Relaxed structures: NaO

The crystal structure of NaO was changed from P-62m to Pm-3m, wurtzite or Pbcm. The composition was held, and the atoms and the lattice relaxed within each structure's symmetry.

NaO (P-62m), relaxed in r2SCAN (VASP):
{"group": "P-62m", "cell": {"a": 6.144, "c": 4.425}, "sites": [["Na", "3f", 0, 0.6327, 0], ["Na", "3g", 0, 0.2987, 0.5], ["O", "2e", 0, 0, 0.1724], ["O", "4h", "1/3", "2/3", 0.3254]]}

NaO (P-62m), relaxed in AM05 (SIESTA):
{"group": "P-62m", "cell": {"a": 6.279, "c": 4.477}, "sites": [["Na", "3f", 0, 0.6346, 0], ["Na", "3g", 0, 0.3007, 0.5], ["O", "2e", 0, 0, 0.1699], ["O", "4h", "1/3", "2/3", 0.3284]]}

NaO (Pm-3m), relaxed in r2SCAN (VASP):
{"group": "Pm-3m", "cell": {"a": 2.795}, "sites": [["Na", "1a", 0, 0, 0], ["O", "1b", 0.5, 0.5, 0.5]]}

NaO (Pm-3m), relaxed in PBE (VASP):
{"group": "Pm-3m", "cell": {"a": 2.862}, "sites": [["Na", "1a", 0, 0, 0], ["O", "1b", 0.5, 0.5, 0.5]]}

NaO (Pm-3m), relaxed in AM05 (SIESTA):
{"group": "Pm-3m", "cell": {"a": 2.843}, "sites": [["Na", "1a", 0, 0, 0], ["O", "1b", 0.5, 0.5, 0.5]]}

NaO (P63/mmc), unstable to distortion according to a learned potential, relaxed in r2SCAN (VASP):
{"group": "P6_3/mmc", "cell": {"a": 3.98, "c": 4.597}, "sites": [["Na", "2d", "1/3", "2/3", 0.75], ["O", "2c", "1/3", "2/3", 0.25]]}

NaO (P63/mmc), unstable to distortion according to a learned potential, relaxed in PBE (VASP):
{"group": "P6_3/mmc", "cell": {"a": 4.065, "c": 4.686}, "sites": [["Na", "2d", "1/3", "2/3", 0.75], ["O", "2c", "1/3", "2/3", 0.25]]}

NaO (P63/mmc), unstable to distortion according to a learned potential, relaxed in AM05 (SIESTA):
{"group": "P6_3/mmc", "cell": {"a": 4.074, "c": 4.678}, "sites": [["Na", "2d", "1/3", "2/3", 0.75], ["O", "2c", "1/3", "2/3", 0.25]]}

NaO (P4/mmm), relaxed in r2SCAN (VASP):
{"group": "P4/mmm", "cell": {"a": 3.02, "c": 2.24}, "sites": [["Na", "1a", 0, 0, 0], ["O", "1d", 0.5, 0.5, 0.5]]}

NaO (P4/mmm), relaxed in PBE (VASP):
{"group": "P4/mmm", "cell": {"a": 3.073, "c": 2.337}, "sites": [["Na", "1a", 0, 0, 0], ["O", "1d", 0.5, 0.5, 0.5]]}

NaO (P4/mmm), relaxed in AM05 (SIESTA):
{"group": "P4/mmm", "cell": {"a": 3.044, "c": 2.351}, "sites": [["Na", "1a", 0, 0, 0], ["O", "1d", 0.5, 0.5, 0.5]]}
